Relaxed structures: TiFe3Al2

One point defect at a time was put into TiFe3Al2: Al vacancy; Al-on-Ti antisite; C interstitial. The perfect cell has 24 atoms. Its lattice was held, and the atoms relaxed.

A neutral Al vacancy in TiFe3Al2 (P4/mmm), 24-atom cell, spin-polarized, relaxed in PBEsol:
{"group": "I4mm", "cell": {"a": 5.767, "c": 17.088}, "sites": [["Al", "2a", 0, 0, 0.3432], ["Al", "2a", 0, 0, 0.6687], ["Al", "2a", 0, 0, 0.8297], ["Al", "4b", 0, 0.5, 0.1635], ["Al", "4b", 0, 0.5, 0.3344], ["Fe", "8c", 0.2194, 0.2194, 0.2434], ["Fe", "8c", 0.2435, 0.2435, 0.0876], ["Fe", "8c", 0.2481, 0.2481, 0.9169], ["Ti", "2a", 0, 0, 0.5046], ["Ti", "2a", 0, 0, 0.9997], ["Ti", "4b", 0, 0.5, 0.0002]]}

A neutral Al-on-Ti antisite in TiFe3Al2 (P4/mmm), 24-atom cell, spin-polarized, relaxed in PBEsol:
{"group": "I4/mmm", "cell": {"a": 5.767, "c": 17.088}, "sites": [["Al", "2a", 0, 0, 0], ["Al", "4e", 0, 0, 0.1665], ["Al", "4e", 0, 0, 0.3334], ["Al", "8g", 0, 0.5, 0.1667], ["Fe", "8f", 0.25, 0.25, 0.25], ["Fe", "16m", 0.2497, 0.2497, 0.4155], ["Ti", "2b", 0, 0, 0.5], ["Ti", "4c", 0, 0.5, 0]]}

A neutral C interstitial in TiFe3Al2 (P4/mmm), 24-atom cell, spin-polarized, relaxed in PBEsol:
{"group": "Imm2", "cell": {"a": 5.767, "b": 5.767, "c": 17.088}, "sites": [["Al", "4d", 0, 0.236, 0.8319], ["Al", "4d", 0, 0.2482, 0.6694], ["Al", "4d", 0, 0.2545, 0.1688], ["Al", "4d", 0, 0.2649, 0.3314], ["C", "2b", 0, 0.5, 0.9127], ["Fe", "4c", 0.2107, 0, 0.416], ["Fe", "4c", 0.2471, 0.5, 0.42], ["Fe", "4c", 0.248, 0, 0.251], ["Fe", "4c", 0.2484, 0, 0.0881], ["Fe", "4c", 0.2484, 0, 0.5854], ["Fe", "4c", 0.249, 0, 0.7498], ["Ti", "4d", 0, 0.245, 0.0048], ["Ti", "4d", 0, 0.256, 0.5061]]}
